Relaxed structures: MnAuGa2

In MnAuGa2, a fraction x of the Mn atoms was replaced by Re. Every composition used one cell of 16 atoms with 4 of these sites, and the atoms and the lattice relaxed.

MnAuGa2 (Pmma), spin-polarized, relaxed in PBEsol:
{"group": "Pmma", "cell": {"a": 6.461, "b": 2.792, "c": 6.705}, "sites": [["Au", "2f", 0.25, 0.5, 0.5472], ["Ga", "4j", 0.0539, 0.5, 0.2025], ["Mn", "2e", 0.25, 0, 0.9276]]}
